Relaxed structures: Al5PAs4

Films of Al5PAs4 with (100) faces were cut to different thicknesses. Each has the bulk's composition, and bare surfaces. Indices refer to the conventional cell of the ordered crystal (I-4m2). On the cubic axes of the simpler crystal in which P and As aren't told apart, (100) is of the type {110}. The in-plane lattice was held at the bulk's, and all atoms relaxed.

The (100) surface of Al5PAs4 (I-4m2), 4.0 Å film, relaxed in PBEsol (VASP):
20
Lattice="3.9901 0 0 0 28.145 0 0 0 14.9951" pbc="T T F"
As 0 1.556 6.138
As 0 13.047 6.084
As 0 18.289 6.156
As 0 24.392 6.312
P 0 7.242 6.788
Al 1.995 19.331 7.054
Al 1.995 2.453 7.215
Al 1.995 13.889 7.207
Al 1.995 25.267 7.386
Al 1.995 8.222 7.523
Al 0 22.294 7.472
Al 0 11.194 7.609
Al 0 16.525 7.781
Al 0 27.962 7.788
Al 0 5.259 7.941
P 1.995 21.315 8.207
As 1.995 10.32 8.683
As 1.995 4.216 8.84
As 1.995 15.629 8.857
As 1.995 27.12 8.911

The (100) surface of Al5PAs4 (I-4m2), 6.0 Å film, relaxed in PBEsol (VASP):
30
Lattice="3.9901 0 0 0 28.145 0 0 0 16.9901" pbc="T T F"
As 0 1.364 6.257
As 0 12.654 6.258
As 0 18.355 6.257
As 0 23.817 6.258
P 0 7.045 6.376
Al 1.995 2.589 6.892
Al 1.995 8.171 6.907
Al 1.995 13.877 6.897
Al 1.995 19.565 6.918
Al 1.995 25.039 6.895
Al 0 0.247 8.495
As 1.995 4.451 8.495
Al 0 5.93 8.495
As 1.995 10.05 8.495
Al 0 11.534 8.495
As 1.995 15.745 8.495
Al 0 17.233 8.495
P 1.995 21.326 8.495
Al 0 22.696 8.495
As 1.995 26.906 8.495
Al 1.995 2.589 10.098
Al 1.995 8.171 10.083
Al 1.995 13.877 10.093
Al 1.995 19.565 10.073
Al 1.995 25.039 10.095
P 0 7.045 10.614
As 0 1.364 10.733
As 0 12.654 10.733
As 0 18.355 10.733
As 0 23.817 10.732

The (100) surface of Al5PAs4 (I-4m2), 8.0 Å film, relaxed in PBEsol (VASP):
40
Lattice="3.9901 0 0 0 28.145 0 0 0 18.9852" pbc="T T F"
As 0 1.37 6.213
As 0 12.66 6.209
P 0 7.04 6.316
As 0 18.38 6.284
As 0 23.795 6.298
Al 1.995 2.524 6.979
Al 1.995 8.107 6.956
Al 1.995 13.797 7.001
Al 1.995 19.496 7.111
Al 1.995 24.955 7.057
Al 0 5.84 8.34
Al 0 11.416 8.329
Al 0 0.159 8.353
Al 0 17.095 8.379
Al 0 22.594 8.444
As 1.995 4.4 8.516
As 1.995 9.974 8.497
As 1.995 15.651 8.566
P 1.995 21.262 8.643
As 1.995 26.862 8.561
P 0 7.19 10.342
As 0 1.578 10.419
As 0 12.789 10.424
Al 1.995 8.522 10.541
As 0 18.472 10.469
As 0 24.047 10.488
Al 1.995 3.023 10.606
Al 1.995 14.232 10.633
Al 1.995 19.913 10.645
Al 1.995 25.489 10.656
Al 0 5.423 11.874
Al 0 10.882 11.928
Al 0 16.596 12.006
Al 0 22.179 12.029
Al 0 27.869 11.984
As 1.995 4.308 12.701
As 1.995 9.723 12.687
P 1.995 21.113 12.669
As 1.995 15.442 12.772
As 1.995 26.733 12.776
